Crystal record: Mn2SiWO7 (Cm)

The starting structure is that of Mn2V2O7 (C2/m), with V replaced by equal parts of Si and W in one ordered arrangement.

The geometry is from PBEsol (VASP, 520 eV cutoff) under symmetry constraints. Single-point runs followed with SCAN (VASP). Values from the machine-learned potential PET-OMat-S follow a separate relaxation.

Computing times, on virtual CPUs of a shared server
Method | k-points | One run
PBEsol (VASP) | 6×6×7 | 3.4 min on 4 CPUs
SCAN (VASP) | 6×6×7 | 6.5 min on 8 CPUs
PET-OMat-S | n/a | under 1 s on 1 CPU
One run is the wall time to compute the 11-atom cell from scratch, at fixed geometry with those k-points, plus any analysis of its bands, orbitals and charges, which differs between methods.

Spin-orbit coupling is left out of the properties listed below, though the crystal holds W. The formation energy's elemental references include antiferromagnetic fcc Mn. The spins were started parallel, and another order may lie lower.

The crystal is monoclinic (Cm). Its primitive cell in POSCAR format:
Mn2SiWO7
1.0
3.1948 -4.3501 0.0519
3.1948 4.3501 0.0519
-1.0376 0 4.9433
O Si Mn W
7 1 2 1
Direct
0.0173 0.0173 0.0346
0.4294 0.4294 0.1626
0.6164 0.6164 0.738
0.0719 0.3849 0.717
0.5871 0.9356 0.2966
0.9356 0.5871 0.2966
0.3849 0.0719 0.717
0.2321 0.2321 0.896
0.6883 0.296 0.5221
0.296 0.6883 0.5221
0.741 0.741 0.0972

Mn has 6 O at 2.03 to 2.47 Å; Si has 4 O at 1.63 to 1.66 Å; W has 5 O at 1.81 to 2.08 Å.

Property | Method and value
Band gap (eV) | PBEsol gives 1.00, SCAN gives 1.35
Formation energy (eV/atom) | PBEsol gives −2.072
Spin moment per atom (μB) | PBEsol gives 0.91, SCAN gives 0.91
Volume per atom (Å³) | PBEsol gives 12.53, PET-OMat-S gives 13.44
Bulk modulus (GPa) | PET-OMat-S gives 96

In PBEsol the valence edge is mainly Mn d and O p; the conduction edge is mainly W d.

At 0 K, PET-OMat-S finds no imaginary vibration in a supercell of 22 atoms.